Relaxed structures: InScO3

Films of InScO3 with (11-20) faces were cut to different thicknesses. Each has the bulk's composition, and bare surfaces. Indices refer to the conventional cell of the ordered crystal (P63/mmc). The in-plane lattice was held at the bulk's, and all atoms relaxed.

The (11-20) surface of InScO3 (P63/mmc), 3.4 Å film, relaxed in PBEsol (VASP):
20
Lattice="12.5354 0 0 0 5.9432 0 0 0 14.7157" pbc="T T F"
O 1.026 1.424 6.315
O 5.242 1.424 6.315
O 7.293 4.519 6.315
O 11.51 4.519 6.315
Sc 3.134 1.603 6.454
Sc 9.402 4.34 6.454
O 9.402 2.462 6.694
O 3.134 3.482 6.694
In 0 2.972 7.244
In 6.268 2.972 7.244
In 0 0 7.472
In 6.268 0 7.472
O 3.134 0.51 8.021
O 9.402 5.433 8.021
Sc 9.402 1.369 8.262
Sc 3.134 4.574 8.262
O 7.293 1.548 8.401
O 11.51 1.548 8.401
O 1.026 4.395 8.401
O 5.242 4.395 8.401

The (11-20) surface of InScO3 (P63/mmc), 5.1 Å film, relaxed in PBEsol (VASP):
30
Lattice="12.5354 0 0 0 5.9432 0 0 0 16.4313" pbc="T T F"
O 1.046 1.234 6.456
O 5.222 1.234 6.456
Sc 3.134 1.391 6.49
O 9.402 2.678 6.541
O 3.134 3.265 6.541
Sc 9.402 4.552 6.49
O 7.313 4.709 6.456
O 11.49 4.709 6.456
In 0 2.972 6.663
In 6.268 2.972 6.663
In 0 0 8.216
In 6.268 0 8.216
O 3.134 0.377 8.216
Sc 9.402 1.67 8.216
O 7.296 1.836 8.216
O 11.507 1.836 8.216
O 1.028 4.107 8.216
O 5.24 4.107 8.216
Sc 3.134 4.273 8.216
O 9.402 5.567 8.216
In 0 2.972 9.768
In 6.268 2.972 9.768
Sc 3.134 1.391 9.941
O 9.402 2.678 9.891
O 3.134 3.265 9.891
Sc 9.402 4.552 9.941
O 1.046 1.234 9.975
O 5.222 1.234 9.975
O 7.313 4.709 9.975
O 11.49 4.709 9.975

The (11-20) surface of InScO3 (P63/mmc), 6.9 Å film, relaxed in PBEsol (VASP):
40
Lattice="12.5354 0 0 0 5.9432 0 0 0 18.147" pbc="T T F"
O 1.023 1.226 6.446
O 5.245 1.226 6.446
Sc 3.134 1.319 6.444
Sc 9.402 4.624 6.444
O 7.29 4.717 6.446
O 11.513 4.717 6.446
O 9.402 2.753 6.571
O 3.134 3.19 6.571
In 0 2.972 6.838
In 6.268 2.972 6.838
In 0 0 8.019
In 6.268 0 8.019
O 3.134 0.265 8.116
O 9.402 5.678 8.116
Sc 9.402 1.742 8.227
Sc 3.134 4.201 8.227
O 7.31 1.876 8.333
O 11.493 1.876 8.333
O 1.043 4.067 8.333
O 5.225 4.067 8.333
O 1.043 1.096 9.814
O 5.225 1.096 9.814
O 7.31 4.847 9.814
O 11.493 4.847 9.814
Sc 3.134 1.229 9.92
Sc 9.402 4.714 9.92
O 9.402 2.707 10.031
O 3.134 3.237 10.031
In 0 2.972 10.128
In 6.268 2.972 10.128
In 0 0 11.309
In 6.268 0 11.309
O 3.134 0.219 11.576
O 9.402 5.724 11.576
O 7.29 1.745 11.701
Sc 9.402 1.652 11.703
O 11.513 1.745 11.701
O 1.023 4.198 11.701
O 5.245 4.198 11.701
Sc 3.134 4.291 11.703
